Relaxed structures: VPd2Pt

Biaxial strain was applied to VPd2Pt in the (100) plane. Positive strain is tensile. The atoms and the rest of the lattice relaxed, so that the only stress is the imposed one.

VPd2Pt (P4/mmm), spin-polarized, relaxed in LDA (VASP):
{"group": "P4/mmm", "cell": {"a": 3.801, "c": 3.86}, "sites": [["Pd", "2e", 0, 0.5, 0.5], ["Pt", "1c", 0.5, 0.5, 0], ["V", "1a", 0, 0, 0]]}

VPd2Pt (P4/mmm), spin-polarized, relaxed in HISS (our DFT code):
{"group": "P4/mmm", "cell": {"a": 3.894, "c": 3.911}, "sites": [["Pd", "2e", 0, 0.5, 0.5], ["Pt", "1c", 0.5, 0.5, 0], ["V", "1a", 0, 0, 0]]}

VPd2Pt (P4/mmm), -0.8% biaxial strain in the (100) plane, spin-polarized, relaxed in r2SCAN (our DFT code):
{"group": "Pmmm", "cell": {"a": 3.829, "b": 3.892, "c": 3.894}, "sites": [["Pd", "1f", 0.5, 0.5, 0], ["Pd", "1g", 0, 0.5, 0.5], ["Pt", "1d", 0.5, 0, 0.5], ["V", "1a", 0, 0, 0]]}

VPd2Pt (P4/mmm), -0.8% biaxial strain in the (100) plane, spin-polarized, relaxed in PBEsol (our DFT code):
{"group": "Pmmm", "cell": {"a": 3.796, "b": 3.856, "c": 3.861}, "sites": [["Pd", "1f", 0.5, 0.5, 0], ["Pd", "1g", 0, 0.5, 0.5], ["Pt", "1d", 0.5, 0, 0.5], ["V", "1a", 0, 0, 0]]}

VPd2Pt (P4/mmm), -0.8% biaxial strain in the (100) plane, spin-polarized, relaxed in HISS (our DFT code):
{"group": "Pmmm", "cell": {"a": 3.863, "b": 3.88, "c": 3.93}, "sites": [["Pd", "1f", 0.5, 0.5, 0], ["Pd", "1g", 0, 0.5, 0.5], ["Pt", "1d", 0.5, 0, 0.5], ["V", "1a", 0, 0, 0]]}

VPd2Pt (P4/mmm), -0.8% biaxial strain in the (100) plane, spin-polarized, relaxed in HSE06 (our DFT code):
{"group": "Pmmm", "cell": {"a": 3.834, "b": 3.898, "c": 3.904}, "sites": [["Pd", "1d", 0.5, 0, 0.5], ["Pd", "1g", 0, 0.5, 0.5], ["Pt", "1f", 0.5, 0.5, 0], ["V", "1a", 0, 0, 0]]}

VPd2Pt (P4/mmm), -1.6% biaxial strain in the (100) plane, spin-polarized, relaxed in r2SCAN (our DFT code):
{"group": "Pmmm", "cell": {"a": 3.798, "b": 3.861, "c": 3.929}, "sites": [["Pd", "1f", 0.5, 0.5, 0], ["Pd", "1g", 0, 0.5, 0.5], ["Pt", "1d", 0.5, 0, 0.5], ["V", "1a", 0, 0, 0]]}

VPd2Pt (P4/mmm), -1.6% biaxial strain in the (100) plane, spin-polarized, relaxed in PBEsol (our DFT code):
{"group": "Pmmm", "cell": {"a": 3.766, "b": 3.825, "c": 3.896}, "sites": [["Pd", "1f", 0.5, 0.5, 0], ["Pd", "1g", 0, 0.5, 0.5], ["Pt", "1d", 0.5, 0, 0.5], ["V", "1a", 0, 0, 0]]}

VPd2Pt (P4/mmm), -1.6% biaxial strain in the (100) plane, spin-polarized, relaxed in HISS (our DFT code) (doubtful: the cells may be in different spin or electronic states, so their differences needn't come from the stated change):
{"group": "Pmmm", "cell": {"a": 3.832, "b": 3.849, "c": 3.98}, "sites": [["Pd", "1f", 0.5, 0.5, 0], ["Pd", "1g", 0, 0.5, 0.5], ["Pt", "1d", 0.5, 0, 0.5], ["V", "1a", 0, 0, 0]]}

VPd2Pt (P4/mmm), -1.6% biaxial strain in the (100) plane, spin-polarized, relaxed in HSE06 (our DFT code):
{"group": "Pmmm", "cell": {"a": 3.803, "b": 3.872, "c": 3.933}, "sites": [["Pd", "1f", 0.5, 0.5, 0], ["Pd", "1g", 0, 0.5, 0.5], ["Pt", "1d", 0.5, 0, 0.5], ["V", "1a", 0, 0, 0]]}

VPd2Pt (P4/mmm), -2.4% biaxial strain in the (100) plane, spin-polarized, relaxed in r2SCAN (our DFT code):
{"group": "Pmmm", "cell": {"a": 3.767, "b": 3.829, "c": 3.971}, "sites": [["Pd", "1f", 0.5, 0.5, 0], ["Pd", "1g", 0, 0.5, 0.5], ["Pt", "1d", 0.5, 0, 0.5], ["V", "1a", 0, 0, 0]]}

VPd2Pt (P4/mmm), -2.4% biaxial strain in the (100) plane, spin-polarized, relaxed in PBEsol (our DFT code):
{"group": "Pmmm", "cell": {"a": 3.735, "b": 3.794, "c": 3.932}, "sites": [["Pd", "1f", 0.5, 0.5, 0], ["Pd", "1g", 0, 0.5, 0.5], ["Pt", "1d", 0.5, 0, 0.5], ["V", "1a", 0, 0, 0]]}

VPd2Pt (P4/mmm), -2.4% biaxial strain in the (100) plane, spin-polarized, relaxed in LDA (VASP):
{"group": "Pmmm", "cell": {"a": 3.709, "b": 3.767, "c": 3.906}, "sites": [["Pd", "1f", 0.5, 0.5, 0], ["Pd", "1g", 0, 0.5, 0.5], ["Pt", "1d", 0.5, 0, 0.5], ["V", "1a", 0, 0, 0]]}

VPd2Pt (P4/mmm), -2.4% biaxial strain in the (100) plane, spin-polarized, relaxed in HISS (our DFT code) (doubtful: the cells may be in different spin or electronic states, so their differences needn't come from the stated change):
{"group": "Pmmm", "cell": {"a": 3.801, "b": 3.817, "c": 4.019}, "sites": [["Pd", "1f", 0.5, 0.5, 0], ["Pd", "1g", 0, 0.5, 0.5], ["Pt", "1d", 0.5, 0, 0.5], ["V", "1a", 0, 0, 0]]}

VPd2Pt (P4/mmm), -2.4% biaxial strain in the (100) plane, spin-polarized, relaxed in HSE06 (our DFT code) (doubtful: the cells may be in different spin or electronic states, so their differences needn't come from the stated change):
{"group": "Pmmm", "cell": {"a": 3.772, "b": 3.841, "c": 4.013}, "sites": [["Pd", "1f", 0.5, 0.5, 0], ["Pd", "1g", 0, 0.5, 0.5], ["Pt", "1d", 0.5, 0, 0.5], ["V", "1a", 0, 0, 0]]}

VPd2Pt (P4/mmm), -2.4% biaxial strain in the (100) plane, other dimensions held, spin-polarized, relaxed in r2SCAN (our DFT code):
{"group": "Pmmm", "cell": {"a": 3.767, "b": 3.829, "c": 3.86}, "sites": [["Pd", "1f", 0.5, 0.5, 0], ["Pd", "1g", 0, 0.5, 0.5], ["Pt", "1d", 0.5, 0, 0.5], ["V", "1a", 0, 0, 0]]}

VPd2Pt (P4/mmm), -2.4% biaxial strain in the (100) plane, other dimensions held, spin-polarized, relaxed in PBEsol (our DFT code):
{"group": "Pmmm", "cell": {"a": 3.735, "b": 3.794, "c": 3.827}, "sites": [["Pd", "1f", 0.5, 0.5, 0], ["Pd", "1g", 0, 0.5, 0.5], ["Pt", "1d", 0.5, 0, 0.5], ["V", "1a", 0, 0, 0]]}

VPd2Pt (P4/mmm), -2.4% biaxial strain in the (100) plane, other dimensions held, spin-polarized, relaxed in HISS (our DFT code):
{"group": "Pmmm", "cell": {"a": 3.801, "b": 3.817, "c": 3.894}, "sites": [["Pd", "1f", 0.5, 0.5, 0], ["Pd", "1g", 0, 0.5, 0.5], ["Pt", "1d", 0.5, 0, 0.5], ["V", "1a", 0, 0, 0]]}

VPd2Pt (P4/mmm), -2.4% biaxial strain in the (100) plane, other dimensions held, spin-polarized, relaxed in HSE06 (our DFT code):
{"group": "Pmmm", "cell": {"a": 3.772, "b": 3.841, "c": 3.865}, "sites": [["Pd", "1f", 0.5, 0.5, 0], ["Pd", "1g", 0, 0.5, 0.5], ["Pt", "1d", 0.5, 0, 0.5], ["V", "1a", 0, 0, 0]]}
